Orthorhombic Ga4AlP2As3 from first principles

The starting structure is that of GaAs (F-43m), with 2/5 of the As replaced by P and 1/5 of the Ga replaced by Al in one ordered arrangement.

How was it computed?
The geometry is from r2SCAN (VASP, 520 eV cutoff) under symmetry constraints. Single-point runs followed with G0W0@HSE06 (VASP). Values from PBEsol (VASP) follow a separate relaxation.

Computing times, on virtual CPUs of a shared Intel Xeon server
Method | k-points | One run
r2SCAN (VASP) | 6×6×6 | 2.7 min on 4 CPUs
PBEsol (VASP) | 6×6×6 | 6.5 min on 1 CPU
r2SCAN+rVV10 (VASP) | 6×6×6 | 9.5 min on 2 CPUs
Hartree-Fock (VASP) | 3×3×3 | 4.9 min on 16 CPUs
HSE06 (VASP) | 3×3×3 | 3.1 min on 16 CPUs
G0W0@HSE06 (VASP) | 3×3×3 | 48 min on 16 CPUs
evGW0@r2SCAN (VASP) | 3×3×3 | 29 min on 16 CPUs
One run is the wall time to compute the 10-atom cell from scratch, at fixed geometry with those k-points, plus any analysis of its bands, orbitals and charges, which differs between methods.

The G0W0@HSE06 gap is rough, as its basis and k-mesh aren't fully converged. The formation energy's elemental references include orthorhombic P.

Where are the atoms?
Orthorhombic, Imm2 (No. 44), with a = 3.951 Å, b = 3.953 Å, c = 27.871 Å
Al 2a (0, 0, 0.1958)
P 2b (1/2, 0, 0.1480), 2b (0, 1/2, 0.0520)
Ga 2a (0, 0, 0.0042), 2a (0, 0, 0.4015), 2a (0, 0, 0.7987), 2a (0, 0, 0.5998)
As 2b (1/2, 0, 0.3501), 2b (0, 1/2, 0.2472), 2b (0, 1/2, 0.4528)

What does the calculation predict?
Property | Method and value
Band gap (eV) | r2SCAN gives 1.58, G0W0@HSE06 gives 2.10, PBEsol gives 1.08
Formation energy (eV/atom) | r2SCAN gives −0.513, PBEsol gives −0.369
Volume per atom (Å³) | r2SCAN gives 21.77, PBEsol gives 21.69
Bulk modulus (GPa) | r2SCAN gives 79, PBEsol gives 76

In r2SCAN the gap is direct. The self-consistent evGW0@r2SCAN in the program VASP gives a band gap of 2.02 eV. Hartree-Fock typically makes a semiconductor's gap 5.9 eV too wide. Hartree-Fock in the program VASP disagrees on the band gap, giving 7.45 eV.

What is known of its stability?
At 0 K, PBEsol finds no imaginary vibration at the zone centre.